Relaxed structures: Mn5Fe2Ni7

In Mn5Fe2Ni7, every Ni atom was replaced by Co, Pd or Pt. Each began in the structure of Mn5Fe2Ni7, and the atoms and the lattice relaxed within its symmetry.

Mn5Fe2Ni7 (P4/mmm), spin-polarized, unstable to distortion according to a learned potential, relaxed in HSE06:
{"group": "P4/mmm", "cell": {"a": 2.952, "c": 20.512}, "sites": [["Fe", "2g", 0, 0, 0.4317], ["Mn", "1a", 0, 0, 0], ["Mn", "2g", 0, 0, 0.1451], ["Mn", "2g", 0, 0, 0.29], ["Ni", "1d", 0.5, 0.5, 0.5], ["Ni", "2h", 0.5, 0.5, 0.0726], ["Ni", "2h", 0.5, 0.5, 0.218], ["Ni", "2h", 0.5, 0.5, 0.3655]]}

Mn5Fe2Co7 (P4/mmm), spin-polarized, relaxed in r2SCAN:
{"group": "P4/mmm", "cell": {"a": 2.842, "c": 19.908}, "sites": [["Co", "1d", 0.5, 0.5, 0.5], ["Co", "2h", 0.5, 0.5, 0.0713], ["Co", "2h", 0.5, 0.5, 0.2136], ["Co", "2h", 0.5, 0.5, 0.3606], ["Fe", "2g", 0, 0, 0.4285], ["Mn", "1a", 0, 0, 0], ["Mn", "2g", 0, 0, 0.1426], ["Mn", "2g", 0, 0, 0.2852]]}

Mn5Fe2Pd7 (P4/mmm), spin-polarized, not the ground state, unstable to distortion according to a learned potential, relaxed in r2SCAN:
{"group": "P4/mmm", "cell": {"a": 3.185, "c": 20.385}, "sites": [["Fe", "2g", 0, 0, 0.436], ["Mn", "1a", 0, 0, 0], ["Mn", "2g", 0, 0, 0.1462], ["Mn", "2g", 0, 0, 0.2925], ["Pd", "1d", 0.5, 0.5, 0.5], ["Pd", "2h", 0.5, 0.5, 0.0731], ["Pd", "2h", 0.5, 0.5, 0.2191], ["Pd", "2h", 0.5, 0.5, 0.3646]]}

Mn5Fe2Pt7 (P4/mmm), spin-polarized, not the ground state, unstable to distortion according to a learned potential, relaxed in r2SCAN:
{"group": "P4/mmm", "cell": {"a": 3.206, "c": 20.209}, "sites": [["Fe", "2g", 0, 0, 0.4354], ["Mn", "1a", 0, 0, 0], ["Mn", "2g", 0, 0, 0.1458], ["Mn", "2g", 0, 0, 0.2916], ["Pt", "1d", 0.5, 0.5, 0.5], ["Pt", "2h", 0.5, 0.5, 0.0729], ["Pt", "2h", 0.5, 0.5, 0.2184], ["Pt", "2h", 0.5, 0.5, 0.3634]]}

Mn5Fe2Pt7 (P4/mmm), spin-polarized, not the ground state, unstable to distortion according to a learned potential, relaxed in HSE06:
{"group": "P4/mmm", "cell": {"a": 3.219, "c": 20.429}, "sites": [["Fe", "2g", 0, 0, 0.4354], ["Mn", "1a", 0, 0, 0], ["Mn", "2g", 0, 0, 0.1455], ["Mn", "2g", 0, 0, 0.2909], ["Pt", "1d", 0.5, 0.5, 0.5], ["Pt", "2h", 0.5, 0.5, 0.0729], ["Pt", "2h", 0.5, 0.5, 0.2187], ["Pt", "2h", 0.5, 0.5, 0.3643]]}

Mn5Fe2Pd7 (P4/mmm), held on the lattice of Mn5Fe2Ni7, spin-polarized, relaxed in PBEsol:
{"group": "P4/mmm", "cell": {"a": 2.923, "c": 18.984}, "sites": [["Fe", "2g", 0, 0, 0.4335], ["Mn", "1a", 0, 0, 0], ["Mn", "2g", 0, 0, 0.1454], ["Mn", "2g", 0, 0, 0.2911], ["Pd", "1d", 0.5, 0.5, 0.5], ["Pd", "2h", 0.5, 0.5, 0.0727], ["Pd", "2h", 0.5, 0.5, 0.2179], ["Pd", "2h", 0.5, 0.5, 0.3621]]}

Mn5Fe2Pd7 (P4/mmm), held on the lattice of Mn5Fe2Ni7, spin-polarized, relaxed in r2SCAN:
{"group": "P4/mmm", "cell": {"a": 2.951, "c": 19.588}, "sites": [["Fe", "2g", 0, 0, 0.4342], ["Mn", "1a", 0, 0, 0], ["Mn", "2g", 0, 0, 0.1457], ["Mn", "2g", 0, 0, 0.2914], ["Pd", "1d", 0.5, 0.5, 0.5], ["Pd", "2h", 0.5, 0.5, 0.0728], ["Pd", "2h", 0.5, 0.5, 0.2183], ["Pd", "2h", 0.5, 0.5, 0.3631]]}

Mn5Fe2Pd7 (P4/mmm), held on the lattice of Mn5Fe2Ni7, spin-polarized, relaxed in HSE06:
{"group": "P4/mmm", "cell": {"a": 2.976, "c": 20.175}, "sites": [["Fe", "2g", 0, 0, 0.4308], ["Mn", "1a", 0, 0, 0], ["Mn", "2g", 0, 0, 0.1445], ["Mn", "2g", 0, 0, 0.2888], ["Pd", "1d", 0.5, 0.5, 0.5], ["Pd", "2h", 0.5, 0.5, 0.0723], ["Pd", "2h", 0.5, 0.5, 0.217], ["Pd", "2h", 0.5, 0.5, 0.362]]}
